Relaxed structures: Ge4SSe3

Superlattices of Ge4SSe3 and Sn4SSe3 were built with (001) interfaces. Each has n planes of Ge and then n of Sn, and n was varied. Indices refer to the conventional cell of the ordered crystal (Pm). Each stands free: its atoms and lattice relaxed, so the two kinds of layer share one in-plane lattice. The two pure crystals are given unstrained, in the same structure.

Sn2Ge2SSe3 (Pm), 2 + 2 superlattice, relaxed in r2SCAN+rVV10 (VASP):
{"group": "Pm", "cell": {"a": 4.572, "b": 3.913, "c": 11.156, "beta": 90.01}, "sites": [["Ge", "1a", 0.6494, 0, 0.6148], ["Ge", "1b", 0.3757, 0.5, 0.3856], ["S", "1b", 0.9811, 0.5, 0.6424], ["Se", "1a", 0.0102, 0, 0.3648], ["Se", "1a", 0.5106, 0, 0.8399], ["Se", "1b", 0.4824, 0.5, 0.1593], ["Sn", "1a", 0.8917, 0, 0.1225], ["Sn", "1b", 0.099, 0.5, 0.8707]]}

Sn2Ge2SSe3 (Pm), 2 + 2 superlattice, relaxed in rev-vdW-DF2 (VASP):
{"group": "Pm", "cell": {"a": 4.458, "b": 3.984, "c": 11.243, "beta": 90.21}, "sites": [["Ge", "1a", 0.6479, 0, 0.3849], ["Ge", "1b", 0.3782, 0.5, 0.6143], ["S", "1b", 0.9938, 0.5, 0.3602], ["Se", "1a", 0.5211, 0, 0.1569], ["Se", "1a", 0.9971, 0, 0.6333], ["Se", "1b", 0.4718, 0.5, 0.8425], ["Sn", "1a", 0.9001, 0, 0.8779], ["Sn", "1b", 0.0899, 0.5, 0.13]]}

Sn2Ge2SSe3 (Pm), 4 + 4 superlattice, relaxed in r2SCAN+rVV10 (VASP):
{"group": "Pm", "cell": {"a": 4.545, "b": 3.92, "c": 22.374, "beta": 90.19}, "sites": [["Ge", "1a", 0.6455, 0, 0.3026], ["Ge", "1a", 0.8796, 0, 0.0659], ["Ge", "1b", 0.1105, 0.5, 0.9407], ["Ge", "1b", 0.3831, 0.5, 0.1888], ["S", "1b", 0.0079, 0.5, 0.8345], ["S", "1b", 0.9788, 0.5, 0.3164], ["Se", "1a", 0.016, 0, 0.1768], ["Se", "1a", 0.4822, 0, 0.9342], ["Se", "1a", 0.5091, 0, 0.4145], ["Se", "1a", 0.9816, 0, 0.6794], ["Se", "1b", 0.4785, 0.5, 0.5718], ["Se", "1b", 0.5124, 0.5, 0.078], ["Sn", "1a", 0.6292, 0, 0.8156], ["Sn", "1a", 0.8927, 0, 0.5563], ["Sn", "1b", 0.0965, 0.5, 0.4304], ["Sn", "1b", 0.3963, 0.5, 0.6941]]}
